Relaxed structures: Mg7In

One point defect at a time was put into Mg7In: In-on-Mg antisite (next to 2 In and 10 Mg); In interstitial; N interstitial. The perfect cell has 32 atoms. Its lattice was held, and the atoms relaxed.

A neutral In-on-Mg antisite (next to 2 In and 10 Mg) in Mg7In (C2/m), 32-atom cell, relaxed in r2SCAN:
32
Lattice="8.9416 0 0 0 -8.9416 0 2.2354 2.2354 -8.9898" pbc="T T T"
Mg 6.704 -6.66 -8.975
Mg 6.705 -2.282 -8.978
In 4.483 0.004 -8.976
In 8.931 0.001 -8.975
Mg 4.473 -6.692 -6.771
Mg 8.939 -6.692 -6.774
Mg 2.235 -4.469 -6.776
Mg 4.474 -2.251 -6.777
Mg 8.938 -2.252 -6.777
Mg 2.235 -0.002 -6.779
Mg 6.705 -0.002 -6.78
In 6.707 -4.468 -6.674
Mg 2.234 -6.707 -4.538
Mg 6.707 -6.717 -4.516
Mg 4.461 -4.464 -4.452
Mg 8.952 -4.457 -4.459
Mg 2.237 -2.235 -4.533
Mg 6.705 -2.224 -4.512
Mg 4.475 -0.007 -4.479
Mg 8.937 -0.013 -4.483
Mg 8.944 -6.711 -2.261
Mg 4.47 -6.707 -2.234
Mg 2.24 -4.462 -2.21
Mg 6.699 -4.464 -2.211
Mg 4.469 -2.233 -2.203
Mg 8.943 -2.233 -2.213
Mg 2.24 -0.006 -2.224
Mg 6.704 -0.006 -2.208
In 2.199 -6.713 -0.041
In 6.743 -6.706 -0.044
Mg 0.001 -4.469 -0.002
Mg 0.003 -0.001 0

A neutral In-on-Mg antisite (next to 2 In and 10 Mg) in Mg7In (C2/m), 32-atom cell, relaxed in PBEsol:
32
Lattice="8.9281 0 0 0 -8.9281 0 2.232 2.232 -8.9747" pbc="T T T"
Mg 6.693 -6.653 -8.961
Mg 6.696 -2.276 -8.963
In 4.476 0.004 -8.963
In 8.916 0 -8.961
Mg 4.466 -6.683 -6.761
Mg 8.926 -6.683 -6.763
Mg 2.232 -4.462 -6.766
Mg 4.466 -2.246 -6.765
Mg 8.925 -2.246 -6.765
Mg 2.233 -0.002 -6.768
Mg 6.695 -0.002 -6.768
In 6.697 -4.461 -6.674
Mg 2.232 -6.696 -4.527
Mg 6.696 -6.704 -4.507
Mg 8.937 -4.452 -4.457
Mg 2.233 -2.231 -4.524
Mg 6.696 -2.223 -4.504
Mg 4.467 -0.005 -4.474
Mg 8.924 -0.012 -4.476
Mg 4.456 -4.459 -4.449
Mg 8.93 -6.701 -2.253
Mg 4.463 -6.697 -2.226
Mg 2.237 -4.456 -2.205
Mg 6.689 -4.458 -2.21
Mg 4.462 -2.23 -2.2
Mg 8.929 -2.229 -2.209
Mg 2.236 -0.006 -2.219
Mg 6.694 -0.006 -2.203
In 2.198 -6.703 -0.035
In 6.73 -6.695 -0.039
Mg 0 -4.46 -0.002
Mg 0.003 -0.004 -0.001

A neutral In interstitial in Mg7In (C2/m), 32-atom cell, relaxed in r2SCAN:
33
Lattice="8.9416 0 0 0 -8.9416 0 2.2354 2.2354 -8.9898" pbc="T T T"
Mg 11.158 -2.184 -8.986
In 4.413 0.003 -8.948
Mg 2.249 2.194 -8.938
Mg 6.736 -4.449 -7.902
Mg 8.782 -6.572 -6.767
Mg 2.225 -4.468 -6.803
Mg 4.626 -2.379 -6.76
Mg 8.807 -2.349 -6.778
Mg 2.237 -0.003 -6.823
Mg 6.706 -0.001 -6.797
Mg 4.624 -6.568 -6.745
In 6.671 -4.49 -5.253
Mg 2.225 -6.8 -4.596
Mg 2.235 -2.157 -4.63
Mg 4.372 0.019 -4.507
Mg 9.034 0.002 -4.54
Mg 6.679 -7.086 -4.352
Mg 9.289 -4.459 -4.369
Mg 6.728 -1.858 -4.416
Mg 4.096 -4.533 -4.296
Mg 4.412 -2.189 -2.393
Mg 9.005 -6.749 -2.309
Mg 6.757 -4.425 -2.32
Mg 8.999 -2.192 -2.24
Mg 2.201 -0.029 -2.215
Mg 4.412 -6.762 -2.112
Mg 2.192 -4.451 -2.078
Mg 6.74 -0.037 -2.1
In 6.94 -6.659 -0.207
Mg 4.528 -4.158 -0.192
In 2 -6.732 -0.095
Mg 4.441 -0.31 -0.121
In 6.783 -2.234 -0.037

A neutral In interstitial in Mg7In (C2/m), 32-atom cell, relaxed in PBEsol:
33
Lattice="8.9281 0 0 0 -8.9281 0 2.232 2.232 -8.9747" pbc="T T T"
Mg 11.142 -2.179 -8.967
In 4.404 0.002 -8.929
Mg 2.246 2.19 -8.923
Mg 6.725 -4.442 -7.899
Mg 8.771 -6.561 -6.758
Mg 2.22 -4.462 -6.79
Mg 4.616 -2.374 -6.751
Mg 8.797 -2.346 -6.768
Mg 2.232 -0.002 -6.809
Mg 6.698 0 -6.781
Mg 4.611 -6.559 -6.733
In 6.662 -4.485 -5.247
Mg 2.222 -6.791 -4.585
Mg 2.232 -2.153 -4.622
Mg 4.364 0.017 -4.508
Mg 9.02 0.001 -4.537
Mg 9.281 -4.451 -4.362
Mg 6.719 -1.853 -4.407
Mg 6.667 -7.08 -4.341
Mg 4.083 -4.526 -4.292
Mg 4.406 -2.186 -2.392
Mg 8.992 -6.738 -2.317
Mg 6.745 -4.418 -2.31
Mg 8.985 -2.189 -2.234
Mg 2.2 -0.029 -2.213
Mg 4.407 -6.75 -2.111
Mg 2.19 -4.444 -2.068
Mg 6.727 -0.037 -2.091
In 6.94 -6.647 -0.207
Mg 4.524 -4.147 -0.187
In 1.988 -6.723 -0.097
Mg 4.433 -0.312 -0.119
In 6.776 -2.23 -0.032

A neutral N interstitial in Mg7In (C2/m), 32-atom cell, relaxed in r2SCAN:
33
Lattice="8.9416 0 0 0 -8.9416 0 2.2354 2.2354 -8.9898" pbc="T T T"
In 8.939 -4.474 -8.976
In 4.468 -0.003 -8.976
In 8.937 -0.004 -8.974
Mg 8.942 -6.674 -6.775
Mg 6.594 -4.468 -6.757
Mg 4.474 -2.347 -6.757
Mg 8.937 -2.27 -6.788
Mg 2.268 0 -6.775
Mg 6.671 -0.004 -6.788
Mg 4.469 -6.596 -6.741
Mg 2.346 -4.473 -6.741
N 4.469 -4.473 -6.549
Mg 2.173 -6.768 -4.453
Mg 6.767 -6.773 -4.497
Mg 4.478 -4.464 -4.46
Mg 8.935 -4.461 -4.498
Mg 2.168 -2.174 -4.497
Mg 6.769 -2.173 -4.495
Mg 4.48 -0.007 -4.498
Mg 8.935 -0.006 -4.453
Mg 4.511 -6.711 -2.263
Mg 6.711 -4.46 -2.259
Mg 2.23 -4.43 -2.263
Mg 4.481 -2.231 -2.259
Mg 8.907 -6.714 -2.198
Mg 8.929 -2.227 -2.2
Mg 2.228 -0.035 -2.198
Mg 6.715 -0.013 -2.2
In 2.253 -6.689 -0.173
Mg 4.496 -4.445 -0.048
Mg 8.917 -4.446 -0.031
Mg 4.495 -0.025 -0.031
Mg 8.915 -0.026 -0.007

A neutral N interstitial in Mg7In (C2/m), 32-atom cell, relaxed in PBEsol:
33
Lattice="8.9281 0 0 0 -8.9281 0 2.232 2.232 -8.9747" pbc="T T T"
In 8.925 -4.467 -8.964
In 4.461 -0.003 -8.964
In 8.925 -0.004 -8.957
Mg 8.928 -6.667 -6.763
Mg 8.923 -2.263 -6.774
Mg 2.261 0 -6.763
Mg 6.666 -0.005 -6.774
Mg 4.462 -6.597 -6.734
Mg 2.331 -4.466 -6.734
Mg 6.596 -4.46 -6.749
Mg 4.468 -2.332 -6.749
N 4.463 -4.465 -6.536
Mg 6.753 -6.759 -4.491
Mg 8.92 -4.455 -4.495
Mg 2.169 -2.175 -4.491
Mg 6.755 -2.174 -4.487
Mg 4.473 -0.008 -4.495
Mg 8.922 -0.006 -4.454
Mg 2.175 -6.753 -4.447
Mg 4.473 -4.456 -4.439
Mg 4.504 -6.702 -2.257
Mg 2.226 -4.424 -2.257
Mg 8.894 -6.703 -2.201
Mg 6.701 -4.452 -2.25
Mg 4.476 -2.227 -2.25
Mg 8.914 -2.224 -2.198
Mg 2.225 -0.034 -2.201
Mg 6.705 -0.014 -2.198
In 2.247 -6.681 -0.164
Mg 4.489 -4.439 -0.044
Mg 8.904 -4.441 -0.027
Mg 4.487 -0.024 -0.027
Mg 8.903 -0.025 -0.005
